Relaxed structures: CdZnS2

Biaxial strain was applied to CdZnS2 in the (10-10) plane. Positive strain is tensile. Indices refer to the conventional cell of the ordered crystal (P3m1). The atoms and the rest of the lattice relaxed, so that the only stress is the imposed one.

CdZnS2 (P3m1), relaxed in r2SCAN (VASP):
{"group": "P3m1", "cell": {"a": 3.966, "c": 26.316}, "sites": [["Cd", "1a", 0, 0, 0.8757], ["Cd", "1b", "1/3", "2/3", 0.0103], ["Cd", "1b", "1/3", "2/3", 0.4914], ["Cd", "1c", "2/3", "1/3", 0.741], ["S", "1a", 0, 0, 0.1636], ["S", "1a", 0, 0, 0.5299], ["S", "1a", 0, 0, 0.7799], ["S", "1b", "1/3", "2/3", 0.3951], ["S", "1b", "1/3", "2/3", 0.9145], ["S", "1c", "2/3", "1/3", 0.0487], ["S", "1c", "2/3", "1/3", 0.2795], ["S", "1c", "2/3", "1/3", 0.6447], ["Zn", "1a", 0, 0, 0.2522], ["Zn", "1a", 0, 0, 0.6181], ["Zn", "1c", "2/3", "1/3", 0.1369], ["Zn", "1c", "2/3", "1/3", 0.368]]}

CdZnS2 (P3m1), relaxed in revPBE (SIESTA):
{"group": "P3m1", "cell": {"a": 4.07, "c": 26.757}, "sites": [["Cd", "1a", 0, 0, 0.8762], ["Cd", "1b", "1/3", "2/3", 0.0098], ["Cd", "1b", "1/3", "2/3", 0.4927], ["Cd", "1c", "2/3", "1/3", 0.7424], ["S", "1a", 0, 0, 0.1626], ["S", "1a", 0, 0, 0.5295], ["S", "1a", 0, 0, 0.7797], ["S", "1b", "1/3", "2/3", 0.3961], ["S", "1b", "1/3", "2/3", 0.9134], ["S", "1c", "2/3", "1/3", 0.0465], ["S", "1c", "2/3", "1/3", 0.2793], ["S", "1c", "2/3", "1/3", 0.6458], ["Zn", "1a", 0, 0, 0.2522], ["Zn", "1a", 0, 0, 0.6188], ["Zn", "1c", "2/3", "1/3", 0.1358], ["Zn", "1c", "2/3", "1/3", 0.3689]]}

CdZnS2 (P3m1), -2.4% biaxial strain in the (10-10) plane, relaxed in r2SCAN (VASP):
{"group": "Cm", "cell": {"a": 7.044, "b": 3.871, "c": 25.683, "beta": 90.05}, "sites": [["Cd", "2a", 0.0018, 0, 0.4921], ["Cd", "2a", 0.1735, 0.5, 0.8763], ["Cd", "2a", 0.3511, 0, 0.7415], ["Cd", "2a", 0.4966, 0.5, 0.0109], ["S", "2a", 0.1434, 0.5, 0.1629], ["S", "2a", 0.1763, 0.5, 0.7792], ["S", "2a", 0.1771, 0.5, 0.5293], ["S", "2a", 0.3215, 0, 0.048], ["S", "2a", 0.3236, 0, 0.279], ["S", "2a", 0.3568, 0, 0.644], ["S", "2a", 0.4986, 0.5, 0.9138], ["S", "2a", 0.4993, 0.5, 0.3945], ["Zn", "2a", 0.1525, 0.5, 0.2529], ["Zn", "2a", 0.1854, 0.5, 0.6188], ["Zn", "2a", 0.3147, 0, 0.1374], ["Zn", "2a", 0.3276, 0, 0.3689]]}

CdZnS2 (P3m1), -2.4% biaxial strain in the (10-10) plane, relaxed in PBE (VASP):
{"group": "Cm", "cell": {"a": 7.111, "b": 3.913, "c": 25.868, "beta": 90.04}, "sites": [["Cd", "2a", 0.0018, 0, 0.4924], ["Cd", "2a", 0.1733, 0.5, 0.8765], ["Cd", "2a", 0.3499, 0, 0.7421], ["Cd", "2a", 0.4972, 0.5, 0.0108], ["S", "2a", 0.1453, 0.5, 0.1626], ["S", "2a", 0.1755, 0.5, 0.7793], ["S", "2a", 0.1766, 0.5, 0.5292], ["S", "2a", 0.3225, 0, 0.0474], ["S", "2a", 0.3236, 0, 0.2789], ["S", "2a", 0.3544, 0, 0.6444], ["S", "2a", 0.4988, 0.5, 0.9135], ["S", "2a", 0.5, 0.5, 0.3948], ["Zn", "2a", 0.1525, 0.5, 0.2528], ["Zn", "2a", 0.1833, 0.5, 0.6189], ["Zn", "2a", 0.3164, 0, 0.1371], ["Zn", "2a", 0.3289, 0, 0.369]]}

CdZnS2 (P3m1), -2.4% biaxial strain in the (10-10) plane, relaxed in revPBE (SIESTA):
{"group": "Cm", "cell": {"a": 7.213, "b": 3.971, "c": 26.119, "beta": 90.05}, "sites": [["Cd", "2a", 0.0028, 0, 0.4932], ["Cd", "2a", 0.1727, 0.5, 0.8768], ["Cd", "2a", 0.3476, 0, 0.7428], ["Cd", "2a", 0.4961, 0.5, 0.0104], ["S", "2a", 0.0009, 0, 0.3954], ["S", "2a", 0.1458, 0.5, 0.162], ["S", "2a", 0.1737, 0.5, 0.7792], ["S", "2a", 0.1772, 0.5, 0.5289], ["S", "2a", 0.322, 0, 0.0461], ["S", "2a", 0.3252, 0, 0.2787], ["S", "2a", 0.3543, 0, 0.645], ["S", "2a", 0.4985, 0.5, 0.9129], ["Zn", "2a", 0.1539, 0.5, 0.2528], ["Zn", "2a", 0.1828, 0.5, 0.6194], ["Zn", "2a", 0.3172, 0, 0.1366], ["Zn", "2a", 0.3294, 0, 0.3694]]}

CdZnS2 (P3m1), -1.2% biaxial strain in the (10-10) plane, relaxed in r2SCAN (VASP):
{"group": "Cm", "cell": {"a": 6.952, "b": 3.918, "c": 25.999, "beta": 90.02}, "sites": [["Cd", "2a", 0.0003, 0, 0.4917], ["Cd", "2a", 0.1706, 0.5, 0.876], ["Cd", "2a", 0.3418, 0, 0.7412], ["Cd", "2a", 0.4996, 0.5, 0.0106], ["S", "2a", 0.1564, 0.5, 0.1633], ["S", "2a", 0.1711, 0.5, 0.7796], ["S", "2a", 0.1711, 0.5, 0.5296], ["S", "2a", 0.3287, 0, 0.0484], ["S", "2a", 0.3289, 0, 0.2793], ["S", "2a", 0.3427, 0, 0.6443], ["S", "2a", 0.4995, 0.5, 0.3948], ["S", "2a", 0.4998, 0.5, 0.9142], ["Zn", "2a", 0.16, 0.5, 0.2526], ["Zn", "2a", 0.1734, 0.5, 0.6184], ["Zn", "2a", 0.3255, 0, 0.1372], ["Zn", "2a", 0.3304, 0, 0.3685]]}

CdZnS2 (P3m1), -1.2% biaxial strain in the (10-10) plane, relaxed in PBE (VASP):
{"group": "Cm", "cell": {"a": 7.025, "b": 3.961, "c": 26.186, "beta": 90.01}, "sites": [["Cd", "2a", 0.17, 0.5, 0.8762], ["Cd", "2a", 0.3407, 0, 0.7418], ["Cd", "2a", 0.4994, 0.5, 0.0104], ["Cd", "2a", 0.4998, 0.5, 0.4922], ["S", "2a", 0.0002, 0, 0.3951], ["S", "2a", 0.1574, 0.5, 0.1629], ["S", "2a", 0.1701, 0.5, 0.7796], ["S", "2a", 0.1705, 0.5, 0.5295], ["S", "2a", 0.3288, 0, 0.0476], ["S", "2a", 0.3296, 0, 0.2792], ["S", "2a", 0.3421, 0, 0.6448], ["S", "2a", 0.4994, 0.5, 0.9138], ["Zn", "2a", 0.1609, 0.5, 0.2525], ["Zn", "2a", 0.1732, 0.5, 0.6186], ["Zn", "2a", 0.3263, 0, 0.1367], ["Zn", "2a", 0.3315, 0, 0.3687]]}

CdZnS2 (P3m1), -1.2% biaxial strain in the (10-10) plane, relaxed in revPBE (SIESTA):
{"group": "Cm", "cell": {"a": 7.136, "b": 4.02, "c": 26.44, "beta": 90.0}, "sites": [["Cd", "2a", 0.001, 0, 0.507], ["Cd", "2a", 0.1701, 0.5, 0.1235], ["Cd", "2a", 0.3415, 0, 0.2573], ["Cd", "2a", 0.4987, 0.5, 0.9899], ["S", "2a", 0.1551, 0.5, 0.8378], ["S", "2a", 0.171, 0.5, 0.2205], ["S", "2a", 0.1717, 0.5, 0.4708], ["S", "2a", 0.328, 0, 0.9537], ["S", "2a", 0.329, 0, 0.7211], ["S", "2a", 0.3443, 0, 0.3545], ["S", "2a", 0.4995, 0.5, 0.0868], ["S", "2a", 0.4999, 0.5, 0.6043], ["Zn", "2a", 0.1601, 0.5, 0.7477], ["Zn", "2a", 0.1753, 0.5, 0.3808], ["Zn", "2a", 0.324, 0, 0.8638], ["Zn", "2a", 0.3309, 0, 0.6309]]}

CdZnS2 (P3m1), +1.2% biaxial strain in the (10-10) plane, relaxed in r2SCAN (VASP):
{"group": "Cm", "cell": {"a": 6.789, "b": 4.013, "c": 26.631, "beta": 90.02}, "sites": [["Cd", "2a", 0.0012, 0, 0.99], ["Cd", "2a", 0.1636, 0.5, 0.1246], ["Cd", "2a", 0.3253, 0, 0.2591], ["Cd", "2a", 0.4995, 0.5, 0.5087], ["S", "2a", 0.0009, 0, 0.6045], ["S", "2a", 0.001, 0, 0.0854], ["S", "2a", 0.1619, 0.5, 0.4698], ["S", "2a", 0.1627, 0.5, 0.2199], ["S", "2a", 0.1768, 0.5, 0.8362], ["S", "2a", 0.3226, 0, 0.3549], ["S", "2a", 0.3373, 0, 0.7202], ["S", "2a", 0.3387, 0, 0.9512], ["Zn", "2a", 0.1582, 0.5, 0.3821], ["Zn", "2a", 0.1726, 0.5, 0.7481], ["Zn", "2a", 0.3367, 0, 0.6322], ["Zn", "2a", 0.3412, 0, 0.8635]]}

CdZnS2 (P3m1), +1.2% biaxial strain in the (10-10) plane, relaxed in PBE (VASP):
{"group": "Cm", "cell": {"a": 6.866, "b": 4.057, "c": 26.822, "beta": 90.02}, "sites": [["Cd", "2a", 0.0001, 0, 0.5082], ["Cd", "2a", 0.0009, 0, 0.9902], ["Cd", "2a", 0.1634, 0.5, 0.1243], ["Cd", "2a", 0.3261, 0, 0.2585], ["S", "2a", 0.0007, 0, 0.0858], ["S", "2a", 0.1626, 0.5, 0.47], ["S", "2a", 0.1633, 0.5, 0.2199], ["S", "2a", 0.1762, 0.5, 0.8366], ["S", "2a", 0.3243, 0, 0.3545], ["S", "2a", 0.3369, 0, 0.7203], ["S", "2a", 0.3383, 0, 0.952], ["S", "2a", 0.4995, 0.5, 0.6042], ["Zn", "2a", 0.1598, 0.5, 0.382], ["Zn", "2a", 0.1722, 0.5, 0.7481], ["Zn", "2a", 0.3348, 0, 0.6319], ["Zn", "2a", 0.3408, 0, 0.864]]}

CdZnS2 (P3m1), +1.2% biaxial strain in the (10-10) plane, relaxed in revPBE (SIESTA):
{"group": "Cm", "cell": {"a": 6.968, "b": 4.118, "c": 27.082, "beta": 90.03}, "sites": [["Cd", "2a", 0.0014, 0, 0.9906], ["Cd", "2a", 0.1638, 0.5, 0.124], ["Cd", "2a", 0.3265, 0, 0.2576], ["Cd", "2a", 0.4989, 0.5, 0.5074], ["S", "2a", 0, 0, 0.6036], ["S", "2a", 0.0009, 0, 0.0865], ["S", "2a", 0.1616, 0.5, 0.4702], ["S", "2a", 0.1635, 0.5, 0.22], ["S", "2a", 0.177, 0.5, 0.8372], ["S", "2a", 0.3229, 0, 0.3538], ["S", "2a", 0.337, 0, 0.7205], ["S", "2a", 0.3386, 0, 0.9534], ["Zn", "2a", 0.1584, 0.5, 0.3814], ["Zn", "2a", 0.1724, 0.5, 0.7482], ["Zn", "2a", 0.3356, 0, 0.6315], ["Zn", "2a", 0.3416, 0, 0.8646]]}

CdZnS2 (P3m1), +2.4% biaxial strain in the (10-10) plane, relaxed in r2SCAN (VASP):
{"group": "Cm", "cell": {"a": 6.709, "b": 4.061, "c": 26.946, "beta": 90.07}, "sites": [["Cd", "2a", 0.002, 0, 0.4911], ["Cd", "2a", 0.1833, 0.5, 0.7408], ["Cd", "2a", 0.34, 0, 0.8753], ["Cd", "2a", 0.497, 0.5, 0.0098], ["S", "2a", 0.0003, 0, 0.3957], ["S", "2a", 0.1551, 0.5, 0.049], ["S", "2a", 0.1568, 0.5, 0.28], ["S", "2a", 0.1891, 0.5, 0.6454], ["S", "2a", 0.3112, 0, 0.164], ["S", "2a", 0.3418, 0, 0.7804], ["S", "2a", 0.3442, 0, 0.5304], ["S", "2a", 0.4983, 0.5, 0.9149], ["Zn", "2a", 0.1489, 0.5, 0.136], ["Zn", "2a", 0.1623, 0.5, 0.3675], ["Zn", "2a", 0.3187, 0, 0.2517], ["Zn", "2a", 0.3512, 0, 0.6175]]}

CdZnS2 (P3m1), +2.4% biaxial strain in the (10-10) plane, relaxed in PBE (VASP):
{"group": "Cm", "cell": {"a": 6.793, "b": 4.105, "c": 27.14, "beta": 90.02}, "sites": [["Cd", "2a", 0.0004, 0, 0.0096], ["Cd", "2a", 0.178, 0.5, 0.7414], ["Cd", "2a", 0.3389, 0, 0.8756], ["Cd", "2a", 0.4992, 0.5, 0.4917], ["S", "2a", 0.0013, 0, 0.3961], ["S", "2a", 0.159, 0.5, 0.0481], ["S", "2a", 0.1609, 0.5, 0.2799], ["S", "2a", 0.1822, 0.5, 0.6458], ["S", "2a", 0.3171, 0, 0.1636], ["S", "2a", 0.3371, 0, 0.7804], ["S", "2a", 0.3406, 0, 0.5302], ["S", "2a", 0.4979, 0.5, 0.9144], ["Zn", "2a", 0.1545, 0.5, 0.1357], ["Zn", "2a", 0.1643, 0.5, 0.3678], ["Zn", "2a", 0.3237, 0, 0.2516], ["Zn", "2a", 0.3449, 0, 0.6178]]}

CdZnS2 (P3m1), +2.4% biaxial strain in the (10-10) plane, relaxed in revPBE (SIESTA):
{"group": "Cm", "cell": {"a": 6.901, "b": 4.167, "c": 27.403, "beta": 90.06}, "sites": [["Cd", "2a", 0.0039, 0, 0.9907], ["Cd", "2a", 0.1614, 0.5, 0.1241], ["Cd", "2a", 0.3199, 0, 0.2576], ["Cd", "2a", 0.4978, 0.5, 0.5076], ["S", "2a", 0.002, 0, 0.0863], ["S", "2a", 0.1568, 0.5, 0.4701], ["S", "2a", 0.1603, 0.5, 0.2197], ["S", "2a", 0.1859, 0.5, 0.8371], ["S", "2a", 0.3141, 0, 0.3535], ["S", "2a", 0.3403, 0, 0.7203], ["S", "2a", 0.3445, 0, 0.9533], ["S", "2a", 0.4991, 0.5, 0.6034], ["Zn", "2a", 0.1515, 0.5, 0.3817], ["Zn", "2a", 0.1776, 0.5, 0.7485], ["Zn", "2a", 0.3364, 0, 0.6317], ["Zn", "2a", 0.3486, 0, 0.8648]]}

CdZnS2 (P3m1), +2.4% biaxial strain in the (10-10) plane, other dimensions held, relaxed in r2SCAN (VASP):
{"group": "Cm", "cell": {"a": 6.869, "b": 4.061, "c": 26.946, "beta": 90.0}, "sites": [["Cd", "2a", 0.001, 0, 0.4918], ["Cd", "2a", 0.1755, 0.5, 0.7414], ["Cd", "2a", 0.3373, 0, 0.8757], ["Cd", "2a", 0.4989, 0.5, 0.01], ["S", "2a", 0.1614, 0.5, 0.0483], ["S", "2a", 0.1614, 0.5, 0.2798], ["S", "2a", 0.1775, 0.5, 0.6455], ["S", "2a", 0.3231, 0, 0.1635], ["S", "2a", 0.3382, 0, 0.7802], ["S", "2a", 0.3385, 0, 0.5302], ["S", "2a", 0.498, 0.5, 0.3957], ["S", "2a", 0.4999, 0.5, 0.9144], ["Zn", "2a", 0.1584, 0.5, 0.1358], ["Zn", "2a", 0.1625, 0.5, 0.3678], ["Zn", "2a", 0.3264, 0, 0.2517], ["Zn", "2a", 0.3424, 0, 0.6179]]}

CdZnS2 (P3m1), +2.4% biaxial strain in the (10-10) plane, other dimensions held, relaxed in PBE (VASP):
{"group": "Cm", "cell": {"a": 6.944, "b": 4.105, "c": 27.14, "beta": 90.0}, "sites": [["Cd", "2a", 0.1733, 0.5, 0.742], ["Cd", "2a", 0.3366, 0, 0.8759], ["Cd", "2a", 0.4994, 0.5, 0.0099], ["Cd", "2a", 0.4999, 0.5, 0.4922], ["S", "2a", 0, 0, 0.396], ["S", "2a", 0.162, 0.5, 0.0476], ["S", "2a", 0.1631, 0.5, 0.2797], ["S", "2a", 0.1752, 0.5, 0.6458], ["S", "2a", 0.3245, 0, 0.1632], ["S", "2a", 0.3362, 0, 0.7802], ["S", "2a", 0.3373, 0, 0.53], ["S", "2a", 0.4993, 0.5, 0.9141], ["Zn", "2a", 0.1594, 0.5, 0.1356], ["Zn", "2a", 0.1652, 0.5, 0.368], ["Zn", "2a", 0.3282, 0, 0.2516], ["Zn", "2a", 0.3402, 0, 0.618]]}

CdZnS2 (P3m1), +2.4% biaxial strain in the (10-10) plane, other dimensions held, relaxed in revPBE (SIESTA):
{"group": "Cm", "cell": {"a": 7.048, "b": 4.167, "c": 27.403, "beta": 90.0}, "sites": [["Cd", "2a", 0.0018, 0, 0.9905], ["Cd", "2a", 0.1635, 0.5, 0.1238], ["Cd", "2a", 0.3264, 0, 0.2572], ["Cd", "2a", 0.4983, 0.5, 0.507], ["S", "2a", 0.0001, 0, 0.6034], ["S", "2a", 0.0005, 0, 0.0866], ["S", "2a", 0.1612, 0.5, 0.4703], ["S", "2a", 0.1632, 0.5, 0.22], ["S", "2a", 0.1768, 0.5, 0.8374], ["S", "2a", 0.3228, 0, 0.3535], ["S", "2a", 0.3382, 0, 0.7205], ["S", "2a", 0.3389, 0, 0.9538], ["Zn", "2a", 0.1578, 0.5, 0.3814], ["Zn", "2a", 0.1736, 0.5, 0.7484], ["Zn", "2a", 0.3353, 0, 0.6316], ["Zn", "2a", 0.3415, 0, 0.865]]}
